Relaxed structures: In4GaAs5

In In4GaAs5, one As atom in 20 (site 3 of 5) was replaced by P, Se or Te. All runs used one cell of 40 atoms, in which the atoms and the lattice relaxed.

P substituting for As (site 3 of 5) in In4GaAs5 (R3m), 1 in 20, relaxed in PBEsol (VASP):
{"group": "R3m", "cell": {"a": 8.485, "c": 51.983}, "sites": [["As", "3a", 0, 0, 0.4022], ["As", "3a", 0, 0, 0.5988], ["As", "3a", 0, 0, 0.8029], ["As", "3a", 0, 0, 0.9996], ["As", "9b", 0.0004, 0.5002, 0.0002], ["As", "9b", 0.0019, 0.501, 0.8031], ["As", "9b", 0.1667, 0.3334, 0.5304], ["As", "9b", 0.1669, 0.3338, 0.7347], ["As", "9b", 0.1676, 0.3352, 0.9317], ["Ga", "3a", 0, 0, 0.8502], ["Ga", "9b", 0.0076, 0.5038, 0.8504], ["In", "3a", 0, 0, 0.0502], ["In", "3a", 0, 0, 0.2465], ["In", "3a", 0, 0, 0.453], ["In", "3a", 0, 0, 0.6493], ["In", "9b", 0.0002, 0.5001, 0.452], ["In", "9b", 0.001, 0.5005, 0.0508], ["In", "9b", 0.1668, 0.3335, 0.5811], ["In", "9b", 0.1673, 0.3346, 0.9823], ["P", "3a", 0, 0, 0.1971]]}

Se substituting for As (site 3 of 5) in In4GaAs5 (R3m), 1 in 20, relaxed in PBEsol (VASP):
{"group": "R3m", "cell": {"a": 8.541, "c": 52.066}, "sites": [["As", "3a", 0, 0, 0.0002], ["As", "3a", 0, 0, 0.1974], ["As", "3a", 0, 0, 0.4008], ["As", "3a", 0, 0, 0.5984], ["As", "9b", 0.0003, 0.5001, 0.5987], ["As", "9b", 0.0009, 0.5004, 0.8027], ["As", "9b", 0.167, 0.3339, 0.3332], ["As", "9b", 0.1673, 0.3347, 0.5308], ["As", "9b", 0.1676, 0.3353, 0.7348], ["Ga", "3a", 0, 0, 0.1504], ["Ga", "9b", 0.015, 0.5075, 0.1506], ["In", "3a", 0, 0, 0.3501], ["In", "3a", 0, 0, 0.5478], ["In", "3a", 0, 0, 0.7507], ["In", "3a", 0, 0, 0.9495], ["In", "9b", 0.0005, 0.5003, 0.3506], ["In", "9b", 0.1669, 0.3338, 0.2826], ["In", "9b", 0.1672, 0.3345, 0.8815], ["In", "9b", 0.1679, 0.3358, 0.0852], ["Se", "3a", 0, 0, 0.803]]}

Te substituting for As (site 3 of 5) in In4GaAs5 (R3m), 1 in 20, relaxed in PBEsol (VASP):
{"group": "R3m", "cell": {"a": 8.564, "c": 52.258}, "sites": [["As", "3a", 0, 0, 0.1976], ["As", "3a", 0, 0, 0.4008], ["As", "3a", 0, 0, 0.5995], ["As", "3a", 0, 0, 0.9993], ["As", "9b", 0.0001, 0.5, 0.9999], ["As", "9b", 0.0018, 0.5009, 0.1981], ["As", "9b", 0.0019, 0.501, 0.8027], ["As", "9b", 0.1668, 0.3337, 0.9319], ["As", "9b", 0.1694, 0.3389, 0.7341], ["Ga", "3a", 0, 0, 0.1507], ["Ga", "9b", 0.0266, 0.5133, 0.1514], ["In", "3a", 0, 0, 0.3502], ["In", "3a", 0, 0, 0.5493], ["In", "3a", 0, 0, 0.7477], ["In", "3a", 0, 0, 0.9489], ["In", "9b", 0.0011, 0.5006, 0.9494], ["In", "9b", 0.1672, 0.3344, 0.8815], ["In", "9b", 0.1674, 0.3348, 0.6834], ["In", "9b", 0.1682, 0.3364, 0.0852], ["Te", "3a", 0, 0, 0.8029]]}
